Relaxed structures: KMgF3

Biaxial strain was applied to KMgF3 in the (001) plane. Positive strain is tensile. The atoms and the rest of the lattice relaxed, so that the only stress is the imposed one.

KMgF3 (Pm-3m), relaxed in r2SCAN+rVV10 (VASP):
{"group": "Pm-3m", "cell": {"a": 3.953}, "sites": [["F", "3d", 0, 0, 0.5], ["K", "1b", 0.5, 0.5, 0.5], ["Mg", "1a", 0, 0, 0]]}

KMgF3 (Pm-3m), +0.8% biaxial strain in the (001) plane, relaxed in PBEsol (GPAW):
{"group": "P4/mmm", "cell": {"a": 4.024, "c": 3.974}, "sites": [["F", "1b", 0, 0, 0.5], ["F", "2f", 0, 0.5, 0], ["K", "1d", 0.5, 0.5, 0.5], ["Mg", "1a", 0, 0, 0]]}

KMgF3 (Pm-3m), +0.8% biaxial strain in the (001) plane, relaxed in WC (Quantum ESPRESSO):
{"group": "P4/mmm", "cell": {"a": 4.025, "c": 3.975}, "sites": [["F", "1b", 0, 0, 0.5], ["F", "2f", 0, 0.5, 0], ["K", "1d", 0.5, 0.5, 0.5], ["Mg", "1a", 0, 0, 0]]}

KMgF3 (Pm-3m), +0.8% biaxial strain in the (001) plane, relaxed in r2SCAN+rVV10 (VASP):
{"group": "P4/mmm", "cell": {"a": 3.985, "c": 3.936}, "sites": [["F", "1b", 0, 0, 0.5], ["F", "2f", 0, 0.5, 0], ["K", "1d", 0.5, 0.5, 0.5], ["Mg", "1a", 0, 0, 0]]}

KMgF3 (Pm-3m), +1.6% biaxial strain in the (001) plane, relaxed in PBEsol (GPAW):
{"group": "P4/mmm", "cell": {"a": 4.055, "c": 3.957}, "sites": [["F", "1b", 0, 0, 0.5], ["F", "2f", 0, 0.5, 0], ["K", "1d", 0.5, 0.5, 0.5], ["Mg", "1a", 0, 0, 0]]}

KMgF3 (Pm-3m), +1.6% biaxial strain in the (001) plane, relaxed in WC (Quantum ESPRESSO):
{"group": "P4/mmm", "cell": {"a": 4.057, "c": 3.958}, "sites": [["F", "1b", 0, 0, 0.5], ["F", "2f", 0, 0.5, 0], ["K", "1d", 0.5, 0.5, 0.5], ["Mg", "1a", 0, 0, 0]]}

KMgF3 (Pm-3m), +1.6% biaxial strain in the (001) plane, relaxed in r2SCAN+rVV10 (VASP):
{"group": "P4/mmm", "cell": {"a": 4.016, "c": 3.92}, "sites": [["F", "1b", 0, 0, 0.5], ["F", "2f", 0, 0.5, 0], ["K", "1d", 0.5, 0.5, 0.5], ["Mg", "1a", 0, 0, 0]]}

KMgF3 (Pm-3m), +2.4% biaxial strain in the (001) plane, relaxed in PBEsol (GPAW):
{"group": "P4/mmm", "cell": {"a": 4.087, "c": 3.941}, "sites": [["F", "1b", 0, 0, 0.5], ["F", "2f", 0, 0.5, 0], ["K", "1d", 0.5, 0.5, 0.5], ["Mg", "1a", 0, 0, 0]]}

KMgF3 (Pm-3m), +2.4% biaxial strain in the (001) plane, relaxed in WC (Quantum ESPRESSO):
{"group": "P4/mmm", "cell": {"a": 4.089, "c": 3.942}, "sites": [["F", "1b", 0, 0, 0.5], ["F", "2f", 0, 0.5, 0], ["K", "1d", 0.5, 0.5, 0.5], ["Mg", "1a", 0, 0, 0]]}

KMgF3 (Pm-3m), +2.4% biaxial strain in the (001) plane, relaxed in r2SCAN+rVV10 (VASP):
{"group": "P4/mmm", "cell": {"a": 4.048, "c": 3.904}, "sites": [["F", "1b", 0, 0, 0.5], ["F", "2f", 0, 0.5, 0], ["K", "1d", 0.5, 0.5, 0.5], ["Mg", "1a", 0, 0, 0]]}

KMgF3 (Pm-3m), +2.4% biaxial strain in the (001) plane, other dimensions held, relaxed in PBEsol (GPAW):
{"group": "P4/mmm", "cell": {"a": 4.087, "c": 3.992}, "sites": [["F", "1b", 0, 0, 0.5], ["F", "2f", 0, 0.5, 0], ["K", "1d", 0.5, 0.5, 0.5], ["Mg", "1a", 0, 0, 0]]}

KMgF3 (Pm-3m), +2.4% biaxial strain in the (001) plane, other dimensions held, relaxed in WC (Quantum ESPRESSO):
{"group": "P4/mmm", "cell": {"a": 4.089, "c": 3.993}, "sites": [["F", "1b", 0, 0, 0.5], ["F", "2f", 0, 0.5, 0], ["K", "1d", 0.5, 0.5, 0.5], ["Mg", "1a", 0, 0, 0]]}

KMgF3 (Pm-3m), +2.4% biaxial strain in the (001) plane, other dimensions held, relaxed in r2SCAN+rVV10 (VASP):
{"group": "P4/mmm", "cell": {"a": 4.048, "c": 3.953}, "sites": [["F", "1b", 0, 0, 0.5], ["F", "2f", 0, 0.5, 0], ["K", "1d", 0.5, 0.5, 0.5], ["Mg", "1a", 0, 0, 0]]}
